Relaxed structures: HfRhCuZn

Films of HfRhCuZn with (110) faces were cut to different thicknesses. Each has the bulk's composition, and bare surfaces. The in-plane lattice was held at the bulk's, and all atoms relaxed.

The (110) surface of HfRhCuZn (F-43m), 4.4 Å film, relaxed in r2SCAN:
8
Lattice="6.2129 0 0 0 4.3932 0 0 0 15.1859" pbc="T T F"
Cu 1.418 0 6.493
Hf 3.118 2.197 6.49
Zn 6.195 2.197 6.558
Rh 4.802 0 6.652
Rh 1.696 2.197 8.534
Zn 3.088 0 8.628
Hf 0.011 0 8.696
Cu 4.524 2.197 8.693

The (110) surface of HfRhCuZn (F-43m), 4.4 Å film, relaxed in PBEsol:
8
Lattice="6.1826 0 0 0 4.3718 0 0 0 15.1859" pbc="T T F"
Cu 1.404 0 6.514
Hf 3.112 2.186 6.477
Zn 6.164 2.186 6.549
Rh 4.776 0 6.674
Rh 1.685 2.186 8.512
Zn 3.073 0 8.637
Hf 0.021 0 8.709
Cu 4.496 2.186 8.671

The (110) surface of HfRhCuZn (F-43m), 6.6 Å film, relaxed in r2SCAN:
12
Lattice="6.2129 0 0 0 4.3932 0 0 0 17.3719" pbc="T T F"
Cu 1.476 0 6.531
Zn 0 2.197 6.515
Hf 3.109 2.197 6.485
Rh 4.726 0 6.579
Zn 3.13 0 8.686
Hf 6.19 0 8.686
Rh 1.655 2.197 8.686
Cu 4.573 2.197 8.686
Cu 1.476 0 10.841
Rh 4.726 0 10.793
Zn 0 2.197 10.857
Hf 3.109 2.197 10.887

The (110) surface of HfRhCuZn (F-43m), 6.6 Å film, relaxed in PBEsol:
12
Lattice="6.1826 0 0 0 4.3718 0 0 0 17.3719" pbc="T T F"
Cu 1.466 0 6.539
Zn 0.001 2.186 6.529
Hf 3.097 2.186 6.49
Rh 4.701 0 6.587
Zn 3.115 0 8.686
Hf 6.163 0 8.686
Rh 1.655 2.186 8.686
Cu 4.544 2.186 8.686
Cu 1.466 0 10.833
Rh 4.701 0 10.785
Zn 0.001 2.186 10.843
Hf 3.097 2.186 10.882

The (110) surface of HfRhCuZn (F-43m), 8.7 Å film, relaxed in r2SCAN:
16
Lattice="6.2129 0 0 0 4.3932 0 0 0 19.5578" pbc="T T F"
Rh 4.802 0 6.084
Zn 0.196 2.197 6.326
Cu 1.68 0 6.632
Hf 3.439 2.197 6.778
Hf 5.845 0 8.348
Rh 1.465 2.197 8.599
Zn 3.034 0 8.734
Cu 4.39 2.197 9.177
Cu 1.283 0 10.38
Zn 6.14 2.197 10.824
Rh 4.572 0 10.959
Hf 2.739 2.197 11.21
Hf 0.333 0 12.78
Cu 4.786 2.197 12.926
Zn 3.303 0 13.232
Rh 1.696 2.197 13.474

The (110) surface of HfRhCuZn (F-43m), 8.7 Å film, relaxed in PBEsol:
16
Lattice="6.1826 0 0 0 4.3718 0 0 0 19.5578" pbc="T T F"
Rh 4.77 0 6.113
Zn 0.181 2.186 6.351
Cu 1.667 0 6.646
Hf 3.412 2.186 6.786
Hf 5.826 0 8.368
Rh 1.461 2.186 8.611
Zn 3.032 0 8.725
Cu 4.382 2.186 9.174
Cu 1.291 0 10.384
Zn 6.123 2.186 10.832
Rh 4.552 0 10.947
Hf 2.735 2.186 11.19
Hf 0.32 0 12.772
Cu 4.758 2.186 12.912
Zn 3.272 0 13.207
Rh 1.678 2.186 13.445

The (110) surface of HfRhCuZn (F-43m), 10.9 Å film, relaxed in r2SCAN:
20
Lattice="6.2129 0 0 0 4.3932 0 0 0 21.7437" pbc="T T F"
Cu 1.473 0 6.549
Zn 0.001 2.197 6.48
Hf 3.139 2.197 6.495
Rh 4.745 0 6.592
Zn 3.116 0 8.631
Rh 1.583 2.197 8.637
Hf 6.2 0 8.719
Cu 4.627 2.197 8.7
Cu 1.573 0 10.872
Rh 4.616 0 10.872
Hf 3.069 2.197 10.872
Zn 6.209 2.197 10.872
Hf 6.2 0 13.025
Cu 4.627 2.197 13.044
Zn 3.116 0 13.113
Rh 1.583 2.197 13.106
Cu 1.473 0 15.194
Rh 4.745 0 15.151
Hf 3.139 2.197 15.248
Zn 0.001 2.197 15.263

The (110) surface of HfRhCuZn (F-43m), 10.9 Å film, relaxed in PBEsol:
20
Lattice="6.1826 0 0 0 4.3718 0 0 0 21.7437" pbc="T T F"
Zn 0 2.186 6.499
Hf 3.128 2.186 6.508
Cu 1.463 0 6.571
Rh 4.72 0 6.611
Zn 3.099 0 8.644
Rh 1.58 2.186 8.637
Hf 6.172 0 8.732
Cu 4.599 2.186 8.707
Cu 1.567 0 10.872
Rh 4.593 0 10.872
Hf 3.052 2.186 10.872
Zn 6.181 2.186 10.872
Hf 6.172 0 13.012
Cu 4.599 2.186 13.037
Zn 3.099 0 13.099
Rh 1.58 2.186 13.107
Rh 4.72 0 15.133
Cu 1.463 0 15.173
Zn 0 2.186 15.245
Hf 3.128 2.186 15.235
